Li2BrI (Cm)

The starting structure is a calculated one from the Alexandria database (agm005603461).

Structure relaxed by HSE06 in our DFT code. Also run on that structure: G0W0@PBE (VASP). Relaxed separately: r2SCAN (our DFT code) and the machine-learned potential PET-OMat-S+D3(BJ).

Computing times, on virtual CPUs of a shared AMD EPYC server
Method | k-points | One run
HSE06 (our DFT code) | 6×6×3 | 1.9 min on 2 CPUs
r2SCAN (our DFT code) | 6×6×3 | 83 s on 1 CPU
r2SCAN+D3(BJ)-ATM (our DFT code) | 6×6×3 | 43 s on 1 CPU
HISS (our DFT code) | 3×3×2 | 49 s on 1 CPU
G0W0@PBE (VASP) | 5×5×3 | not given
PET-OMat-S+D3(BJ) | n/a | under 1 s on 1 CPU
One run is the wall time to compute the 8-atom cell from scratch, at fixed geometry with those k-points, plus any analysis of its bands, orbitals and charges, which differs between methods.

The G0W0@PBE gap is rough, as its basis and k-mesh aren't fully converged. Spin-orbit coupling is left out of the properties listed below, though the crystal holds I. The formation energy's elemental references include the Br2 molecule and the I2 molecule.

The crystal is monoclinic, Cm (No. 8), with a = 14.361 Å, b = 4.348 Å, c = 7.503 Å, β = 100.5°. Its sites are Li 2a (0.9997, 0, 0.999), 2a (0.7663, 0, 0.260), 2a (0.5224, 0, 0.545), 2a (0.2557, 0, 0.794); Br 2a (0.8191, 0, 0.956), 2a (0.0755, 0, 0.716); I 2a (0.5709, 0, 0.204), 2a (0.3268, 0, 0.473).

At 0 K, PBEsol in our DFT code finds no imaginary vibration at the zone centre.

Property | Method and value
Band gap (eV) | HSE06 gives 5.27, G0W0@PBE gives 6.13, r2SCAN gives 4.87
Formation energy (eV/atom) | HSE06 gives −1.574, r2SCAN gives −1.664, PET-OMat-S+D3(BJ) gives −1.612
Volume per atom (Å³) | HSE06 gives 28.79, r2SCAN gives 28.78, PET-OMat-S+D3(BJ) gives 27.13
Bulk modulus (GPa) | PET-OMat-S+D3(BJ) gives 20
Harmonic-mean electron mass (m_e) | r2SCAN gives 0.388
Highest TO phonon at Γ (cm⁻¹) | PET-OMat-S+D3(BJ) gives 365

In HSE06 the gap is nearly direct.